Relaxed structures: TiFe2In

In TiFe2In, every Ti atom was replaced by V, Zr or Hf. Each began in the structure of TiFe2In, and the atoms and the lattice relaxed within its symmetry.

TiFe2In (P4/mmm), spin-polarized, relaxed in LDA (our DFT code):
{"group": "P4/mmm", "cell": {"a": 4.103, "c": 3.099}, "sites": [["Fe", "2e", 0, 0.5, 0.5], ["In", "1c", 0.5, 0.5, 0], ["Ti", "1a", 0, 0, 0]]}

TiFe2In (P4/mmm), spin-polarized, relaxed in MS0 (VASP) (doubtful):
{"group": "P4/mmm", "cell": {"a": 4.369, "c": 3.154}, "sites": [["Fe", "2e", 0, 0.5, 0.5], ["In", "1c", 0.5, 0.5, 0], ["Ti", "1a", 0, 0, 0]]}

ZrFe2In (P4/mmm), spin-polarized, relaxed in LDA (our DFT code):
{"group": "P4/mmm", "cell": {"a": 4.227, "c": 3.211}, "sites": [["Fe", "2e", 0, 0.5, 0.5], ["In", "1c", 0.5, 0.5, 0], ["Zr", "1a", 0, 0, 0]]}

ZrFe2In (P4/mmm), spin-polarized, relaxed in r2SCAN (our DFT code) (doubtful):
{"group": "P4/mmm", "cell": {"a": 4.352, "c": 3.591}, "sites": [["Fe", "2e", 0, 0.5, 0.5], ["In", "1c", 0.5, 0.5, 0], ["Zr", "1a", 0, 0, 0]]}

ZrFe2In (P4/mmm), spin-polarized, relaxed in MS0 (VASP) (doubtful):
{"group": "P4/mmm", "cell": {"a": 4.509, "c": 3.271}, "sites": [["Fe", "2e", 0, 0.5, 0.5], ["In", "1c", 0.5, 0.5, 0], ["Zr", "1a", 0, 0, 0]]}

HfFe2In (P4/mmm), spin-polarized, relaxed in LDA (our DFT code):
{"group": "P4/mmm", "cell": {"a": 4.221, "c": 3.174}, "sites": [["Fe", "2e", 0, 0.5, 0.5], ["Hf", "1a", 0, 0, 0], ["In", "1c", 0.5, 0.5, 0]]}

HfFe2In (P4/mmm), spin-polarized, relaxed in r2SCAN (our DFT code) (doubtful):
{"group": "P4/mmm", "cell": {"a": 4.345, "c": 3.493}, "sites": [["Fe", "2e", 0, 0.5, 0.5], ["Hf", "1a", 0, 0, 0], ["In", "1c", 0.5, 0.5, 0]]}

HfFe2In (P4/mmm), spin-polarized, relaxed in MS0 (VASP) (doubtful):
{"group": "P4/mmm", "cell": {"a": 4.471, "c": 3.204}, "sites": [["Fe", "2e", 0, 0.5, 0.5], ["Hf", "1a", 0, 0, 0], ["In", "1c", 0.5, 0.5, 0]]}

HfFe2In (P4/mmm), held on the lattice of TiFe2In, spin-polarized, relaxed in PBEsol (VASP):
{"group": "P4/mmm", "cell": {"a": 4.151, "c": 3.133}, "sites": [["Fe", "2e", 0, 0.5, 0.5], ["Hf", "1a", 0, 0, 0], ["In", "1c", 0.5, 0.5, 0]]}

HfFe2In (P4/mmm), held on the lattice of TiFe2In, spin-polarized, relaxed in LDA (our DFT code):
{"group": "P4/mmm", "cell": {"a": 4.103, "c": 3.099}, "sites": [["Fe", "2e", 0, 0.5, 0.5], ["Hf", "1a", 0, 0, 0], ["In", "1c", 0.5, 0.5, 0]]}

HfFe2In (P4/mmm), held on the lattice of TiFe2In, spin-polarized, relaxed in r2SCAN (our DFT code) (doubtful):
{"group": "P4/mmm", "cell": {"a": 4.189, "c": 3.474}, "sites": [["Fe", "2e", 0, 0.5, 0.5], ["Hf", "1a", 0, 0, 0], ["In", "1c", 0.5, 0.5, 0]]}

HfFe2In (P4/mmm), held on the lattice of TiFe2In, spin-polarized, relaxed in MS0 (VASP) (doubtful):
{"group": "P4/mmm", "cell": {"a": 4.369, "c": 3.154}, "sites": [["Fe", "2e", 0, 0.5, 0.5], ["Hf", "1a", 0, 0, 0], ["In", "1c", 0.5, 0.5, 0]]}
